Relaxed structures: MgCu2SbS4

In MgCu2SbS4, every Cu atom was replaced by Li, Zn or Ag. Each began in the structure of MgCu2SbS4, and the atoms and the lattice relaxed within its symmetry.

MgCu2SbS4 (I-42m), relaxed in vdW-DF3-opt1 (Quantum ESPRESSO):
{"group": "I-42m", "cell": {"a": 5.557, "c": 10.885}, "sites": [["Cu", "4d", 0, 0.5, 0.25], ["Mg", "2a", 0, 0, 0], ["S", "8i", 0.2402, 0.2402, 0.8576], ["Sb", "2b", 0, 0, 0.5]]}

MgCu2SbS4 (I-42m), relaxed in HSE06 (our DFT code):
{"group": "I-42m", "cell": {"a": 5.606, "c": 10.96}, "sites": [["Cu", "4d", 0, 0.5, 0.25], ["Mg", "2a", 0, 0, 0], ["S", "8i", 0.2445, 0.2445, 0.8629], ["Sb", "2b", 0, 0, 0.5]]}

MgLi2SbS4 (I-42m), relaxed in PBEsol (our DFT code):
{"group": "I-42m", "cell": {"a": 5.607, "c": 11.42}, "sites": [["Li", "4d", 0, 0.5, 0.25], ["Mg", "2a", 0, 0, 0], ["S", "8i", 0.2457, 0.2457, 0.8709], ["Sb", "2b", 0, 0, 0.5]]}

MgLi2SbS4 (I-42m), relaxed in vdW-DF3-opt1 (Quantum ESPRESSO):
{"group": "I-42m", "cell": {"a": 5.611, "c": 11.397}, "sites": [["Li", "4d", 0, 0.5, 0.25], ["Mg", "2a", 0, 0, 0], ["S", "8i", 0.2441, 0.2441, 0.8698], ["Sb", "2b", 0, 0, 0.5]]}

MgLi2SbS4 (I-42m), relaxed in HSE06 (our DFT code):
{"group": "I-42m", "cell": {"a": 5.631, "c": 11.521}, "sites": [["Li", "4d", 0, 0.5, 0.25], ["Mg", "2a", 0, 0, 0], ["S", "8i", 0.2465, 0.2465, 0.873], ["Sb", "2b", 0, 0, 0.5]]}

MgZn2SbS4 (I-42m), unstable to distortion according to a learned potential, relaxed in PBEsol (our DFT code):
{"group": "I-42m", "cell": {"a": 5.469, "c": 12.111}, "sites": [["Mg", "2a", 0, 0, 0], ["S", "8i", 0.23, 0.23, 0.8574], ["Sb", "2b", 0, 0, 0.5], ["Zn", "4d", 0, 0.5, 0.25]]}

MgZn2SbS4 (I-42m), unstable to distortion according to a learned potential, relaxed in vdW-DF3-opt1 (Quantum ESPRESSO):
{"group": "I-42m", "cell": {"a": 5.484, "c": 12.125}, "sites": [["Mg", "2a", 0, 0, 0], ["S", "8i", 0.2284, 0.2284, 0.8576], ["Sb", "2b", 0, 0, 0.5], ["Zn", "4d", 0, 0.5, 0.25]]}

MgZn2SbS4 (I-42m), unstable to distortion according to a learned potential, relaxed in HSE06 (our DFT code):
{"group": "I-42m", "cell": {"a": 5.562, "c": 12.048}, "sites": [["Mg", "2a", 0, 0, 0], ["S", "8i", 0.2294, 0.2294, 0.8588], ["Sb", "2b", 0, 0, 0.5], ["Zn", "4d", 0, 0.5, 0.25]]}

MgAg2SbS4 (I-42m), relaxed in PBEsol (our DFT code):
{"group": "I-42m", "cell": {"a": 5.746, "c": 11.541}, "sites": [["Ag", "4d", 0, 0.5, 0.25], ["Mg", "2a", 0, 0, 0], ["S", "8i", 0.2457, 0.2457, 0.8748], ["Sb", "2b", 0, 0, 0.5]]}

MgAg2SbS4 (I-42m), relaxed in vdW-DF3-opt1 (Quantum ESPRESSO):
{"group": "I-42m", "cell": {"a": 5.75, "c": 11.665}, "sites": [["Ag", "4d", 0, 0.5, 0.25], ["Mg", "2a", 0, 0, 0], ["S", "8i", 0.2441, 0.2441, 0.8758], ["Sb", "2b", 0, 0, 0.5]]}

MgAg2SbS4 (I-42m), relaxed in HSE06 (our DFT code):
{"group": "I-42m", "cell": {"a": 5.746, "c": 11.987}, "sites": [["Ag", "4d", 0, 0.5, 0.25], ["Mg", "2a", 0, 0, 0], ["S", "8i", 0.2474, 0.2474, 0.8805], ["Sb", "2b", 0, 0, 0.5]]}

MgAg2SbS4 (I-42m), held on the lattice of MgCu2SbS4, relaxed in r2SCAN (our DFT code):
{"group": "I-42m", "cell": {"a": 5.577, "c": 10.955}, "sites": [["Ag", "4d", 0, 0.5, 0.25], ["Mg", "2a", 0, 0, 0], ["S", "8i", 0.2421, 0.2421, 0.8765], ["Sb", "2b", 0, 0, 0.5]]}

MgAg2SbS4 (I-42m), held on the lattice of MgCu2SbS4, relaxed in PBEsol (our DFT code):
{"group": "I-42m", "cell": {"a": 5.54, "c": 10.867}, "sites": [["Ag", "4d", 0, 0.5, 0.25], ["Mg", "2a", 0, 0, 0], ["S", "8i", 0.2417, 0.2417, 0.874], ["Sb", "2b", 0, 0, 0.5]]}

MgAg2SbS4 (I-42m), held on the lattice of MgCu2SbS4, relaxed in vdW-DF3-opt1 (Quantum ESPRESSO):
{"group": "I-42m", "cell": {"a": 5.556, "c": 10.885}, "sites": [["Ag", "4d", 0, 0.5, 0.25], ["Mg", "2a", 0, 0, 0], ["S", "8i", 0.2404, 0.2404, 0.8748], ["Sb", "2b", 0, 0, 0.5]]}

MgAg2SbS4 (I-42m), held on the lattice of MgCu2SbS4, relaxed in HSE06 (our DFT code):
{"group": "I-42m", "cell": {"a": 5.606, "c": 10.962}, "sites": [["Ag", "4d", 0, 0.5, 0.25], ["Mg", "2a", 0, 0, 0], ["S", "8i", 0.2437, 0.2437, 0.8776], ["Sb", "2b", 0, 0, 0.5]]}
